Relaxed structures: InP

Biaxial strain was applied to InP in the (110) plane. Positive strain is tensile. The atoms and the rest of the lattice relaxed, so that the only stress is the imposed one.

InP (Fm-3m), relaxed in vdW-DF-C09 (SIESTA):
{"group": "Fm-3m", "cell": {"a": 5.506}, "sites": [["In", "4a", 0, 0, 0], ["P", "4b", 0, 0, 0.5]]}

InP (Fm-3m), -1% biaxial strain in the (110) plane, relaxed in r2SCAN (our DFT code):
{"group": "Immm", "cell": {"a": 3.847, "b": 3.916, "c": 5.44}, "sites": [["In", "2a", 0, 0, 0], ["P", "2c", 0, 0, 0.5]]}

InP (Fm-3m), -1% biaxial strain in the (110) plane, relaxed in PBEsol (our DFT code):
{"group": "Immm", "cell": {"a": 3.821, "b": 3.889, "c": 5.403}, "sites": [["In", "2a", 0, 0, 0], ["P", "2c", 0, 0, 0.5]]}

InP (Fm-3m), -1% biaxial strain in the (110) plane, relaxed in LDA (Quantum ESPRESSO):
{"group": "Immm", "cell": {"a": 3.788, "b": 3.857, "c": 5.357}, "sites": [["In", "2a", 0, 0, 0], ["P", "2c", 0, 0, 0.5]]}

InP (Fm-3m), -1% biaxial strain in the (110) plane, relaxed in HSE06 (our DFT code):
{"group": "Immm", "cell": {"a": 3.836, "b": 3.916, "c": 5.425}, "sites": [["In", "2a", 0, 0, 0], ["P", "2c", 0, 0, 0.5]]}

InP (Fm-3m), -1% biaxial strain in the (110) plane, relaxed in vdW-DF-C09 (SIESTA):
{"group": "Immm", "cell": {"a": 3.854, "b": 3.923, "c": 5.451}, "sites": [["In", "2a", 0, 0, 0], ["P", "2c", 0, 0, 0.5]]}

InP (Fm-3m), -0.5% biaxial strain in the (110) plane, relaxed in r2SCAN (our DFT code):
{"group": "Immm", "cell": {"a": 3.866, "b": 3.901, "c": 5.468}, "sites": [["In", "2a", 0, 0, 0], ["P", "2c", 0, 0, 0.5]]}

InP (Fm-3m), -0.5% biaxial strain in the (110) plane, relaxed in PBEsol (our DFT code):
{"group": "Immm", "cell": {"a": 3.84, "b": 3.874, "c": 5.43}, "sites": [["In", "2a", 0, 0, 0], ["P", "2c", 0, 0, 0.5]]}

InP (Fm-3m), -0.5% biaxial strain in the (110) plane, relaxed in LDA (Quantum ESPRESSO):
{"group": "Immm", "cell": {"a": 3.807, "b": 3.842, "c": 5.384}, "sites": [["In", "2a", 0, 0, 0], ["P", "2c", 0, 0, 0.5]]}

InP (Fm-3m), -0.5% biaxial strain in the (110) plane, relaxed in HSE06 (our DFT code):
{"group": "Immm", "cell": {"a": 3.855, "b": 3.895, "c": 5.452}, "sites": [["In", "2a", 0, 0, 0], ["P", "2c", 0, 0, 0.5]]}

InP (Fm-3m), -0.5% biaxial strain in the (110) plane, relaxed in vdW-DF-C09 (SIESTA):
{"group": "Immm", "cell": {"a": 3.874, "b": 3.908, "c": 5.478}, "sites": [["In", "2a", 0, 0, 0], ["P", "2c", 0, 0, 0.5]]}

InP (Fm-3m), +0.5% biaxial strain in the (110) plane, relaxed in r2SCAN (our DFT code):
{"group": "Immm", "cell": {"a": 3.872, "b": 3.905, "c": 5.523}, "sites": [["In", "2a", 0, 0, 0], ["P", "2c", 0, 0, 0.5]]}

InP (Fm-3m), +0.5% biaxial strain in the (110) plane, relaxed in PBEsol (our DFT code):
{"group": "Immm", "cell": {"a": 3.845, "b": 3.878, "c": 5.485}, "sites": [["In", "2a", 0, 0, 0], ["P", "2c", 0, 0, 0.5]]}

InP (Fm-3m), +0.5% biaxial strain in the (110) plane, relaxed in LDA (Quantum ESPRESSO):
{"group": "Immm", "cell": {"a": 3.813, "b": 3.846, "c": 5.438}, "sites": [["In", "2a", 0, 0, 0], ["P", "2c", 0, 0, 0.5]]}

InP (Fm-3m), +0.5% biaxial strain in the (110) plane, relaxed in HSE06 (our DFT code):
{"group": "Immm", "cell": {"a": 3.857, "b": 3.894, "c": 5.507}, "sites": [["In", "2a", 0, 0, 0], ["P", "2c", 0, 0, 0.5]]}

InP (Fm-3m), +0.5% biaxial strain in the (110) plane, relaxed in vdW-DF-C09 (SIESTA):
{"group": "Immm", "cell": {"a": 3.879, "b": 3.913, "c": 5.533}, "sites": [["In", "2a", 0, 0, 0], ["P", "2c", 0, 0, 0.5]]}

InP (Fm-3m), +1% biaxial strain in the (110) plane, relaxed in r2SCAN (our DFT code):
{"group": "Immm", "cell": {"a": 3.859, "b": 3.925, "c": 5.55}, "sites": [["In", "2a", 0, 0, 0], ["P", "2c", 0, 0, 0.5]]}

InP (Fm-3m), +1% biaxial strain in the (110) plane, relaxed in PBEsol (our DFT code):
{"group": "Immm", "cell": {"a": 3.832, "b": 3.898, "c": 5.512}, "sites": [["In", "2a", 0, 0, 0], ["P", "2c", 0, 0, 0.5]]}

InP (Fm-3m), +1% biaxial strain in the (110) plane, relaxed in LDA (Quantum ESPRESSO):
{"group": "Immm", "cell": {"a": 3.8, "b": 3.865, "c": 5.465}, "sites": [["In", "2a", 0, 0, 0], ["P", "2c", 0, 0, 0.5]]}

InP (Fm-3m), +1% biaxial strain in the (110) plane, relaxed in HSE06 (our DFT code):
{"group": "Immm", "cell": {"a": 3.842, "b": 3.913, "c": 5.534}, "sites": [["In", "2a", 0, 0, 0], ["P", "2c", 0, 0, 0.5]]}

InP (Fm-3m), +1% biaxial strain in the (110) plane, relaxed in vdW-DF-C09 (SIESTA):
{"group": "Immm", "cell": {"a": 3.866, "b": 3.932, "c": 5.561}, "sites": [["In", "2a", 0, 0, 0], ["P", "2c", 0, 0, 0.5]]}

InP (Fm-3m), +1% biaxial strain in the (110) plane, other dimensions held, relaxed in r2SCAN (our DFT code):
{"group": "Immm", "cell": {"a": 3.886, "b": 3.925, "c": 5.55}, "sites": [["In", "2a", 0, 0, 0], ["P", "2c", 0, 0, 0.5]]}

InP (Fm-3m), +1% biaxial strain in the (110) plane, other dimensions held, relaxed in PBEsol (our DFT code):
{"group": "Immm", "cell": {"a": 3.859, "b": 3.898, "c": 5.512}, "sites": [["In", "2a", 0, 0, 0], ["P", "2c", 0, 0, 0.5]]}

InP (Fm-3m), +1% biaxial strain in the (110) plane, other dimensions held, relaxed in LDA (Quantum ESPRESSO):
{"group": "Immm", "cell": {"a": 3.826, "b": 3.865, "c": 5.465}, "sites": [["In", "2a", 0, 0, 0], ["P", "2c", 0, 0, 0.5]]}

InP (Fm-3m), +1% biaxial strain in the (110) plane, other dimensions held, relaxed in HSE06 (our DFT code):
{"group": "Immm", "cell": {"a": 3.875, "b": 3.913, "c": 5.534}, "sites": [["In", "2a", 0, 0, 0], ["P", "2c", 0, 0, 0.5]]}

InP (Fm-3m), +1% biaxial strain in the (110) plane, other dimensions held, relaxed in vdW-DF-C09 (SIESTA):
{"group": "Immm", "cell": {"a": 3.893, "b": 3.932, "c": 5.561}, "sites": [["In", "2a", 0, 0, 0], ["P", "2c", 0, 0, 0.5]]}
